Relaxed structures: C2Cl4N3P

In C2Cl4N3P, every P atom was replaced by As, Sb or Bi. Each began in the structure of C2Cl4N3P, and the atoms and the lattice relaxed within its symmetry.

C2Cl4N3P (Cmcm), relaxed in r2SCAN+D3(BJ):
{"group": "Cmcm", "cell": {"a": 7.014, "b": 12.8, "c": 8.616}, "sites": [["C", "8f", 0, 0.2222, 0.6188], ["Cl", "8f", 0, 0.2997, 0.0472], ["Cl", "8g", 0.2234, 0.0433, 0.25], ["N", "4c", 0, 0.2774, 0.75], ["N", "8f", 0, 0.1215, 0.5948], ["P", "4c", 0, 0.0506, 0.75]]}

C2Cl4N3As (Cmcm), relaxed in rVV10:
{"group": "Cmcm", "cell": {"a": 7.135, "b": 12.866, "c": 8.595}, "sites": [["As", "4c", 0, 0.0363, 0.75], ["C", "8f", 0, 0.2165, 0.6144], ["Cl", "8f", 0, 0.3004, 0.049], ["Cl", "8g", 0.2416, 0.0632, 0.25], ["N", "4c", 0, 0.2683, 0.75], ["N", "8f", 0, 0.1175, 0.5766]]}

C2Cl4N3Sb (Cmcm), unstable to distortion according to a learned potential, relaxed in rVV10:
{"group": "Cmcm", "cell": {"a": 7.653, "b": 13.372, "c": 8.011}, "sites": [["C", "8f", 0, 0.189, 0.6027], ["Cl", "8f", 0, 0.2773, 0.0615], ["Cl", "8g", 0.2229, 0.4184, 0.75], ["N", "4c", 0, 0.2352, 0.75], ["N", "8f", 0, 0.0954, 0.5555], ["Sb", "4c", 0, 0.0074, 0.25]]}

C2Cl4N3Bi (Cmcm), unstable to distortion according to a learned potential, relaxed in rVV10:
{"group": "Cmcm", "cell": {"a": 7.877, "b": 13.182, "c": 7.881}, "sites": [["Bi", "4c", 0, 0.0269, 0.75], ["C", "8f", 0, 0.1946, 0.0954], ["Cl", "8f", 0, 0.2926, 0.5587], ["Cl", "8g", 0.1744, 0.4655, 0.25], ["N", "4c", 0, 0.2352, 0.25], ["N", "8f", 0, 0.1015, 0.0456]]}

C2Cl4N3As (Cmcm), held on the lattice of C2Cl4N3P, relaxed in r2SCAN+D3(BJ):
{"group": "Cmcm", "cell": {"a": 7.014, "b": 12.798, "c": 8.618}, "sites": [["As", "4c", 0, 0.0368, 0.75], ["C", "8f", 0, 0.2151, 0.6162], ["Cl", "8f", 0, 0.2979, 0.0455], ["Cl", "8g", 0.2396, 0.0613, 0.25], ["N", "4c", 0, 0.2673, 0.75], ["N", "8f", 0, 0.116, 0.5806]]}

C2Cl4N3As (Cmcm), held on the lattice of C2Cl4N3P, relaxed in rVV10:
{"group": "Cmcm", "cell": {"a": 6.966, "b": 12.744, "c": 8.568}, "sites": [["As", "4c", 0, 0.0363, 0.75], ["C", "8f", 0, 0.2177, 0.6137], ["Cl", "8f", 0, 0.3026, 0.05], ["Cl", "8g", 0.2469, 0.0637, 0.25], ["N", "4c", 0, 0.2697, 0.75], ["N", "8f", 0, 0.1179, 0.5759]]}
